Relaxed structures: TiSi2

The amount of Ga in TiSi2 was varied, by putting it in place of one Si atom in cells of 36, 24 and 6 atoms. In each cell the atoms and the lattice relaxed.

Ga substituting for Si in TiSi2 (Fddd), 4.17% Ga, relaxed in PBE (VASP):
36
Lattice="0 8.2771 0 7.224 0 4.2955 7.2228 0 -4.2934" pbc="T T T"
Si 8.422 3.417 -2.151
Ti 8.406 6.196 -2.188
Si 8.436 0.693 -2.134
Ti 6.019 2.059 -2.146
Ti 10.835 2.077 -2.14
Si 3.616 3.417 -2.142
Si 6.019 4.857 -2.146
Si 10.823 4.87 -2.133
Ti 3.632 6.196 -2.105
Si 6.019 7.548 -2.146
Ti 2.408 0.001 0
Ti 7.197 0.019 0.004
Ti 12.065 0.019 -0.001
Si 0.008 1.355 0.003
Si 4.807 1.355 -0.002
Si 9.631 1.358 0.001
Si 2.408 2.786 0
Si 7.217 2.792 -0.003
Si 12.045 2.792 0.005
Ti 4.815 4.146 0.005
Ti 9.631 4.089 0.001
Si 2.408 5.496 0
Si 7.24 5.496 -0.006
Si 12.022 5.496 0.009
Si 4.823 6.931 0.01
Ga 9.631 6.902 0.001
Si 6.02 0.727 2.148
Si 10.826 0.693 2.137
Ti 8.428 2.077 2.143
Si 6.02 3.426 2.148
Si 8.44 4.87 2.136
Ti 6.02 6.203 2.148
Si 3.63 7.569 2.127
Si 8.41 7.569 2.169
Ti 7.225 4.146 4.292
Si 7.216 6.931 4.286

Ga substituting for Si in TiSi2 (Fddd), 6.25% Ga, relaxed in PBE (VASP):
24
Lattice="-4.8244 4.1462 -4.2981 4.8244 4.1462 4.2981 4.8231 4.1462 -4.2966" pbc="T T T"
Si 1.214 8.987 -6.432
Ti -2.413 4.152 -4.298
Si 0.011 5.511 -4.312
Si 4.811 5.511 -4.282
Ga 2.411 6.916 -4.297
Si 2.411 9.654 -4.297
Si -1.187 3.44 -2.173
Si 1.217 4.883 -2.167
Ti -1.21 6.221 -2.151
Si 3.609 8.987 -2.162
Ti 6.008 10.352 -2.191
Ti 1.209 2.075 -2.147
Si 3.619 3.418 -2.146
Ti 3.639 6.205 -2.105
Si 1.187 7.586 -2.124
Si 6.028 7.564 -2.15
Si 2.412 2.792 0
Ti 0.031 4.167 -0.007
Ti 4.793 4.167 0.008
Si 2.412 5.508 0
Si -0.006 6.946 -0.008
Si 4.83 6.946 0.009
Ti 7.236 8.25 0.001
Si 3.607 4.883 2.168

Ga substituting for Si in TiSi2 (Fddd), 25% Ga, relaxed in PBE (VASP):
6
Lattice="2.4389 -4.1838 0.0038 -2.4389 -4.1838 -0.0038 -2.4456 0 -4.351" pbc="T T T"
Si -1.223 -7.666 -2.175
Si -1.223 -4.895 -2.175
Ti -1.223 -2.118 -2.175
Si 0 -6.957 0
Ti 0 -4.182 0
Ga 0 -1.376 0

Ga substituting for Si in TiSi2 (Fddd), 25% Ga, relaxed in LAK (VASP):
6
Lattice="2.4402 -4.1858 0.0012 -2.4402 -4.1858 -0.0012 -2.4424 0 -4.3495" pbc="T T T"
Si -1.221 -7.656 -2.175
Si -1.221 -4.916 -2.175
Ti -1.221 -2.129 -2.175
Si 0 -6.968 0
Ti 0 -4.181 0
Ga 0 -1.358 0
